Trigonal BaTa2O6 from first principles

The starting structure is a calculated one from the Alexandria database (agm003497175).

Structure relaxed by r2SCAN in our DFT code. Also run on that structure: the hybrid HSE06 (VASP). Relaxed separately: PBEsol (our DFT code) and the machine-learned potential SevenNet-l3i5.

Computing times, on virtual CPUs of a shared AMD EPYC server
Method | k-points | One run
r2SCAN (our DFT code) | 6×6×5 | 33 s on 1 CPU
PBEsol (our DFT code) | 6×6×5 | 23 s on 1 CPU
TASK (VASP) | 6×6×5 | not given
mBJ (VASP) | 6×6×5 | not given
HISS (our DFT code) | 3×3×3 | 39 s on 1 CPU
HSE06 (VASP) | 3×3×3 | not given
HSE06+BSE (VASP) | 5×5×4 | not given
SevenNet-l3i5 | n/a | under 1 s on 1 CPU
One run is the wall time to compute the 9-atom cell from scratch, at fixed geometry with those k-points, plus any analysis of its bands, orbitals and charges, which differs between methods. The time of a method with +BSE in its name includes its semilocal bands and screening, but not the run whose gap it borrows.

The crystal is trigonal (P-31m). Its primitive cell in POSCAR format:
BaTa2O6
1.0
0 -4.6342 2.6755
0 4.6342 2.6755
-5.681 0 0
O Ba Ta
6 1 2
Direct
0.3951 0 0.3031
0.6049 0 0.6969
0 0.3951 0.3031
0 0.6049 0.6969
0.6049 0.6049 0.3031
0.3951 0.3951 0.6969
0 0 0
0.3333 0.6667 0.5
0.6667 0.3333 0.5

Ba has 6 O at 2.73 Å; Ta has 6 O at 1.99 Å.

Property | r2SCAN | HSE06 | PBEsol | SevenNet-l3i5
Band gap (eV) | 4.86 | 5.92 | 4.32 | n/a
Formation energy (eV/atom) | −3.265 | n/a | −3.063 | −3.019
Volume per atom (Å³) | 15.65 | n/a | 15.41 | 16.11
Mean static permittivity | 15.4 | n/a | 16.6 | n/a
Bulk modulus (GPa) | n/a | n/a | 96 | 95
Harmonic-mean hole mass (m_e) | 1.12 | n/a | 1.07 | n/a
Long-wavelength refractive index | 1.92 | n/a | 2.00 | n/a
Shear modulus (GPa) | n/a | n/a | 38 | 40
Debye temperature from elasticity (K) | n/a | n/a | 310 | 321
Highest TO phonon at Γ (cm⁻¹) | 774 | n/a | 759 | 732

In r2SCAN the gap is indirect; the valence edge is mainly O p; the conduction edge is mainly Ta d. Excitons were added by the Bethe-Salpeter equation (HSE06+BSE, in VASP), on PBEsol bands moved rigidly to the gap of HSE06. In tests, such excitons' binding energies lay up to 35% above those of published calculations. The ions are held still. In a polar crystal their screening weakens the real binding, at times severalfold if it is well under 1 eV. The equation's k-mesh and limited bands can put its refractive index 5% off, or 10% near the absorption edge. HSE06's gap is often 1 to 3 eV too narrow in a wide-gap crystal, and about 1 eV in a thin film, which puts the excitons too low by as much, and an index up to 15% too high. In HSE06+BSE, the lowest direct exciton's binding energy is 1.16 eV, the lowest bright exciton's energy is 4.93 eV and the mean refractive index at 589 nm is 2.08. The binding energy counts from the smallest direct gap, and that exciton is dark or weak.

At 0 K, r2SCAN finds no imaginary vibration at the zone centre.